Relaxed structures: In3Ga2Al3N8

The amount of C in In3Ga2Al3N8 was varied, by putting it in place of one N atom (site 5 of 8) in cells of 32 and 16 atoms. In each cell the atoms and the lattice relaxed.

In3Ga2Al3N8 (Pm), relaxed in r2SCAN (VASP):
{"group": "Pm", "cell": {"a": 5.76, "b": 3.271, "c": 10.584, "beta": 90.07}, "sites": [["Al", "1a", 0.6665, 0, 0.7482], ["Al", "1b", 0.8288, 0.5, 0.9995], ["Al", "1b", 0.8288, 0.5, 0.5012], ["Ga", "1a", 0.3457, 0, 0.4993], ["Ga", "1a", 0.6719, 0, 0.2528], ["In", "1a", 0.3424, 0, 0.9993], ["In", "1b", 0.1543, 0.5, 0.744], ["In", "1b", 0.1585, 0.5, 0.2567], ["N", "1a", 0.36, 0, 0.7988], ["N", "1a", 0.3609, 0, 0.3163], ["N", "1a", 0.6813, 0, 0.5654], ["N", "1a", 0.6956, 0, 0.0649], ["N", "1b", 0.1352, 0.5, 0.0541], ["N", "1b", 0.1586, 0.5, 0.5405], ["N", "1b", 0.8018, 0.5, 0.8161], ["N", "1b", 0.8097, 0.5, 0.3229]]}

In3Ga2Al3N8 (Pm), relaxed in PBEsol (VASP):
{"group": "Pm", "cell": {"a": 5.747, "b": 3.269, "c": 10.588, "beta": 90.07}, "sites": [["Al", "1a", 0.6668, 0, 0.7481], ["Al", "1b", 0.8283, 0.5, 0.9997], ["Al", "1b", 0.8289, 0.5, 0.501], ["Ga", "1a", 0.3457, 0, 0.4993], ["Ga", "1a", 0.6719, 0, 0.2527], ["In", "1a", 0.3423, 0, 0.9991], ["In", "1b", 0.154, 0.5, 0.7437], ["In", "1b", 0.1592, 0.5, 0.2565], ["N", "1a", 0.3586, 0, 0.7991], ["N", "1a", 0.361, 0, 0.3167], ["N", "1a", 0.6804, 0, 0.5651], ["N", "1a", 0.6949, 0, 0.0655], ["N", "1b", 0.1363, 0.5, 0.0546], ["N", "1b", 0.1598, 0.5, 0.5406], ["N", "1b", 0.802, 0.5, 0.8161], ["N", "1b", 0.8097, 0.5, 0.3222]]}

C substituting for N (site 5 of 8) in In3Ga2Al3N8 (Pm), 6.25% C, spin-polarized, relaxed in r2SCAN (VASP):
32
Lattice="0 -6.5957 0 5.7651 -3.2979 -0.0309 -0.0575 3.2979 10.6013" pbc="T T T"
In 1.992 -6.596 -0.002
N 4.652 -8.263 1.899
N 4.652 -4.929 1.899
N 2.111 -6.596 2.139
N 2.071 -3.298 2.114
Al 3.915 -6.596 2.565
Al 3.844 -3.298 2.636
In 0.919 -4.953 2.73
In 0.919 -1.643 2.73
C 3.823 -6.596 4.619
N 3.872 -3.298 4.573
N 0.856 -4.953 4.881
N 0.856 -1.643 4.881
Al 4.724 -4.884 5.247
Al 4.724 -1.712 5.247
Ga 1.927 -3.298 5.3
Ga 1.945 0 5.351
N 4.607 -4.942 7.153
N 2.023 -3.298 7.241
N 4.607 -1.654 7.153
N 1.995 0 7.295
Ga 3.817 -3.298 7.904
In 0.857 -1.661 7.877
Ga 3.813 0 7.887
In 0.857 1.661 7.877
N 3.973 -3.298 9.897
N 3.964 0 9.881
N 0.743 -1.657 10.028
N 0.743 1.657 10.028
Al 4.741 -4.959 10.567
Al 4.741 -1.636 10.567
In 1.924 0 10.587

C substituting for N (site 5 of 8) in In3Ga2Al3N8 (Pm), 6.25% C, spin-polarized, relaxed in PBEsol (VASP):
32
Lattice="0 -6.5565 0 5.749 -3.2783 -0.0104 -0.0192 3.2783 10.6549" pbc="T T T"
In 1.966 -6.557 0.007
In 1.969 -3.278 0.018
N 4.624 -8.214 1.914
N 4.624 -4.899 1.914
N 2.058 -6.557 2.12
N 2.05 -3.278 2.141
Al 3.861 -6.557 2.618
Al 3.833 -3.278 2.67
In 0.885 -4.924 2.753
In 0.885 -1.633 2.753
C 3.871 -6.557 4.62
N 3.894 -3.278 4.621
N 0.906 -4.923 4.907
N 0.906 -1.634 4.907
Al 4.756 -4.883 5.319
Ga 1.972 -3.278 5.329
Al 4.756 -1.673 5.319
Ga 2.011 0 5.357
N 4.637 -4.905 7.229
N 4.637 -1.651 7.229
N 2.058 -3.278 7.275
N 2.037 0 7.305
In 0.897 -1.645 7.928
Ga 3.841 0 7.948
In 0.897 1.645 7.928
Ga 3.841 -3.278 7.974
N 3.971 0 9.933
N 3.975 -3.278 9.954
N 0.771 -1.639 10.063
N 0.771 1.639 10.063
Al 4.748 -4.927 10.639
Al 4.748 -1.629 10.639

C substituting for N (site 5 of 8) in In3Ga2Al3N8 (Pm), 12.5% C, spin-polarized, relaxed in r2SCAN (VASP):
16
Lattice="0 -3.243 0 -5.8061 0 -0.0284 -0.0522 0 -10.8032" pbc="T T T"
In -3.891 0 -10.796
N -1.195 -1.622 -8.907
N -3.804 0 -8.686
Al -2.003 0 -8.181
In -5.001 -1.622 -8.02
C -1.918 0 -6.169
N -4.889 -1.622 -5.845
Ga -3.788 0 -5.4
Al -0.916 -1.622 -5.314
N -1.077 -1.622 -3.435
N -3.713 0 -3.427
In -4.875 -1.622 -2.756
Ga -1.921 0 -2.72
N -1.804 0 -0.728
N -5.038 -1.622 -0.629
Al -1.006 -1.622 -0.024

C substituting for N (site 5 of 8) in In3Ga2Al3N8 (Pm), 12.5% C, spin-polarized, relaxed in PBEsol (VASP):
16
Lattice="0 -3.2402 0 -5.7909 0 -0.0235 -0.043 0 -10.7973" pbc="T T T"
In -3.873 0 -10.783
N -1.181 -1.62 -8.9
N -3.792 0 -8.677
Al -1.986 0 -8.168
In -4.982 -1.62 -8.009
C -1.908 0 -6.158
N -4.863 -1.62 -5.84
Ga -3.769 0 -5.395
Al -0.912 -1.62 -5.313
N -1.075 -1.62 -3.426
N -3.703 0 -3.428
In -4.858 -1.62 -2.751
Ga -1.916 0 -2.716
N -1.806 0 -0.732
N -5.019 -1.62 -0.63
Al -1.007 -1.62 -0.026
